Orthorhombic HfV2Au4Si4 from first principles

The starting structure is that of Hf3Cu4Si4 (Immm), with the Hf on one of its sites replaced by V, and Cu replaced by Au.

Method
VASP relaxed the atoms and the lattice in PBE, with PBE PAW potentials (Si, V_pv, Hf_pv, Au), a 520 eV cutoff, Gaussian smearing of 0.1 eV and 7×7×7 k-points along the computed cell's own vectors. The spins are collinear and spin–orbit coupling is left out, so no moment has an orbital part. An atom's moment is the part within a sphere round it, so the atoms' moments needn't add up to the cell's. In a test, a search of spin orders like the one below ended with antiparallel spins for three in four known antiferromagnets, and with parallel ones for seven in eight ferromagnets.

Computing times, on virtual CPUs of a shared Intel Xeon server
Method | k-points | Work | Runs | Total CPU time
PBE (VASP) | 7×7×7 | 1 cell of 11 atoms, relaxed | 10 | 21 h
A total includes any relaxation, mostly from another method's geometry, and further runs for band edges, spin states, other properties or references, whose cells and meshes can differ.

A machine-learned potential finds that the relaxed structure, once disturbed, distorts and gains about 24 meV per atom or more. The PBE formation energy is against the pure elements, each relaxed by the same method, and has no fitted corrections. In a test on known compounds, such values lay typically 0.05 eV per atom from measured enthalpies, and over 0.18 in one case of ten. It doesn't show whether the crystal is stable against other compounds.

Structure
The crystal is orthorhombic (Immm). Its 11-atom cell in POSCAR format:
HfV2Au4Si4
1.0
-3.916 0 0
0 6.6915 0
1.958 -3.3458 -6.9982
Si V Hf Au
4 2 1 4
Direct
0 0.8151 0
0 0.1849 0
0.718 0.718 0.4359
0.282 0.282 0.5641
0.5804 0.0804 0.1609
0.4196 0.9196 0.8391
0.5 0.5 0
0.1648 0.8809 0.3296
0.8352 0.5513 0.6704
0.1648 0.4487 0.3296
0.8352 0.1191 0.6704

Spin moments in μB, in the same order of atoms:
PBE: 0.00 0.00 0.00 0.00 0.00 0.00 0.00 0.00 0.00 0.00 0.00

Results
Property | Method and value
Net spin moment of the 11-atom cell | PBE gives 0.00 μB
Formation energy | PBE gives −0.150 eV/atom
Volume | PBE gives 16.67 Å³ per atom

In PBE the state given has no atom with a moment of 0.1 μB or more, and no gap or one of under 0.1 eV. Its spins started with sizes of 2.5 μB on V. The crystal was first relaxed from a start with parallel spins, and two other patterns of signs were then tried at that geometry. The first state is the one given. The nearest other had antiparallel spins that cancel, and lay within 1 meV per atom of V of it, above or below. So small a difference leaves the true order open. The relaxation kept the symmetry of the atoms and their starting spins. Any distortions of under 0.02 Å were then averaged out.